Computed properties of Ta3NiGe2Si2 (Pmm2)

Ta3NiGe2Si2 was derived from Ti3NiGe2Si2 (Pmm2; itself made from TiSi by substitution) by replacing Ti by Ta.

Method
Structure relaxed by r2SCAN in the program VASP. Relaxed separately: PBEsol (GPAW) and the machine-learned potential MACE-MPA-0.

Computing times, on virtual CPUs of a shared Intel Xeon server
Method | k-points | One run
r2SCAN (VASP) | 10×6×8 | not given
r2SCAN (GPAW) | 10×6×8 | 3.5 min on 8 CPUs
PBEsol (GPAW) | 10×6×8 | 3.6 min on 8 CPUs
r2SCAN-L (VASP) | 10×6×8 | not given
MACE-MPA-0 | n/a | under 1 s on 1 CPU
One run is the wall time to compute the 8-atom cell from scratch, at fixed geometry with those k-points, plus any analysis of its bands, orbitals and charges, which differs between methods.

The cell's proportions changed by 36% as it relaxed. The properties listed below are for a state with no moment on Ni. The density of states is a broadened average over interpolated bands, and can be 20% or more from the value at the Fermi level itself.

Properties
Formation energy (eV/atom): r2SCAN gives −0.138, PBEsol gives −0.238, MACE-MPA-0 gives −0.189
Volume per atom (Å³): r2SCAN gives 15.45, PBEsol gives 15.26, MACE-MPA-0 gives 15.42
Bulk modulus (GPa): MACE-MPA-0 gives 171
Density of states at E_F (states/eV per atom): r2SCAN gives 0.35, PBEsol gives 0.38

It has no band gap in r2SCAN.

Stability
At 0 K, MACE-MPA-0 finds it unstable, with imaginary vibration in a supercell of 64 atoms (down to 65i cm⁻¹).

Structure
The crystal is orthorhombic (Pmm2). Its primitive cell in extended XYZ format, in Å:
8
Lattice="3.1579 0 0 0 7.7873 0 0 0 5.0274" pbc="T T T"
Si 1.579 1.786 0.523
Si 1.579 6.002 0.523
Ta 0 3.894 4.92
Ta 1.579 3.894 2.316
Ta 1.579 0 2.344
Ni 0 0 4.994
Ge 0 5.91 3.265
Ge 0 1.878 3.265